Relaxed structures: Y2Sc6O

In Y2Sc6O, one Y atom in 8 was replaced by Ti or Hf. All runs used one cell of 36 atoms, in which the atoms and the lattice relaxed.

Y2Sc6O (Fm-3m), relaxed in r2SCAN:
{"group": "Fm-3m", "cell": {"a": 9.477}, "sites": [["O", "4a", 0, 0, 0], ["Sc", "24e", 0, 0, 0.2373], ["Y", "8c", 0.25, 0.25, 0.25]]}

Y2Sc6O (Fm-3m), relaxed in r2SCAN+D3(BJ):
{"group": "Fm-3m", "cell": {"a": 9.392}, "sites": [["O", "4a", 0, 0, 0], ["Sc", "24e", 0, 0, 0.2392], ["Y", "8c", 0.25, 0.25, 0.25]]}

Y2Sc6O (Fm-3m), relaxed in HSE06:
{"group": "Fm-3m", "cell": {"a": 9.535}, "sites": [["O", "4a", 0, 0, 0], ["Sc", "24e", 0, 0, 0.2338], ["Y", "8c", 0.25, 0.25, 0.25]]}

Ti substituting for Y in Y2Sc6O (Fm-3m), 1 in 8, relaxed in r2SCAN:
{"group": "P-43m", "cell": {"a": 9.411}, "sites": [["O", "4e", 0.2531, 0.2531, 0.7469], ["Sc", "12i", 0.0137, 0.2525, 0.7475], ["Sc", "12i", 0.2578, 0.2578, 0.5095], ["Ti", "1b", 0.5, 0.5, 0.5], ["Y", "1a", 0, 0, 0], ["Y", "3c", 0, 0.5, 0.5], ["Y", "3d", 0, 0, 0.5]]}

Ti substituting for Y in Y2Sc6O (Fm-3m), 1 in 8, relaxed in PBEsol:
{"group": "P-43m", "cell": {"a": 9.241}, "sites": [["O", "4e", 0.2526, 0.2526, 0.7474], ["Sc", "12i", 0.0116, 0.2521, 0.7479], ["Sc", "12i", 0.2571, 0.2571, 0.5081], ["Ti", "1b", 0.5, 0.5, 0.5], ["Y", "1a", 0, 0, 0], ["Y", "3c", 0, 0.5, 0.5], ["Y", "3d", 0, 0, 0.5]]}

Ti substituting for Y in Y2Sc6O (Fm-3m), 1 in 8, relaxed in r2SCAN+D3(BJ):
{"group": "P-43m", "cell": {"a": 9.328}, "sites": [["O", "4e", 0.2527, 0.2527, 0.7473], ["Sc", "12i", 0.0114, 0.2523, 0.7477], ["Sc", "12i", 0.2575, 0.2575, 0.5083], ["Ti", "1b", 0.5, 0.5, 0.5], ["Y", "1a", 0, 0, 0], ["Y", "3c", 0, 0.5, 0.5], ["Y", "3d", 0, 0, 0.5]]}

Ti substituting for Y in Y2Sc6O (Fm-3m), 1 in 8, relaxed in HSE06:
{"group": "P-43m", "cell": {"a": 9.456}, "sites": [["O", "4e", 0.2529, 0.2529, 0.7471], ["Sc", "12i", 0.016, 0.2529, 0.7471], ["Sc", "12i", 0.2588, 0.2588, 0.5123], ["Ti", "1b", 0.5, 0.5, 0.5], ["Y", "1a", 0, 0, 0], ["Y", "3c", 0, 0.5, 0.5], ["Y", "3d", 0, 0, 0.5]]}

Hf substituting for Y in Y2Sc6O (Fm-3m), 1 in 8, relaxed in r2SCAN:
{"group": "P-43m", "cell": {"a": 9.431}, "sites": [["Hf", "1b", 0.5, 0.5, 0.5], ["O", "4e", 0.2517, 0.2517, 0.7483], ["Sc", "12i", 0.0134, 0.2518, 0.7482], ["Sc", "12i", 0.2567, 0.2567, 0.5106], ["Y", "1a", 0, 0, 0], ["Y", "3c", 0, 0.5, 0.5], ["Y", "3d", 0, 0, 0.5]]}

Hf substituting for Y in Y2Sc6O (Fm-3m), 1 in 8, relaxed in PBEsol:
{"group": "P-43m", "cell": {"a": 9.26}, "sites": [["Hf", "1b", 0.5, 0.5, 0.5], ["O", "4e", 0.2514, 0.2514, 0.7486], ["Sc", "12i", 0.0114, 0.2515, 0.7485], ["Sc", "12i", 0.256, 0.256, 0.5091], ["Y", "1a", 0, 0, 0], ["Y", "3c", 0, 0.5, 0.5], ["Y", "3d", 0, 0, 0.5]]}

Hf substituting for Y in Y2Sc6O (Fm-3m), 1 in 8, relaxed in r2SCAN+D3(BJ):
{"group": "P-43m", "cell": {"a": 9.348}, "sites": [["Hf", "1b", 0.5, 0.5, 0.5], ["O", "4e", 0.2514, 0.2514, 0.7486], ["Sc", "12i", 0.011, 0.2517, 0.7483], ["Sc", "12i", 0.2563, 0.2563, 0.5093], ["Y", "1a", 0, 0, 0], ["Y", "3c", 0, 0.5, 0.5], ["Y", "3d", 0, 0, 0.5]]}

Hf substituting for Y in Y2Sc6O (Fm-3m), 1 in 8, relaxed in HSE06:
{"group": "P-43m", "cell": {"a": 9.48}, "sites": [["Hf", "1b", 0.5, 0.5, 0.5], ["O", "4e", 0.2514, 0.2514, 0.7486], ["Sc", "12i", 0.0156, 0.2522, 0.7478], ["Sc", "12i", 0.257, 0.257, 0.5137], ["Y", "1a", 0, 0, 0], ["Y", "3c", 0, 0.5, 0.5], ["Y", "3d", 0, 0, 0.5]]}
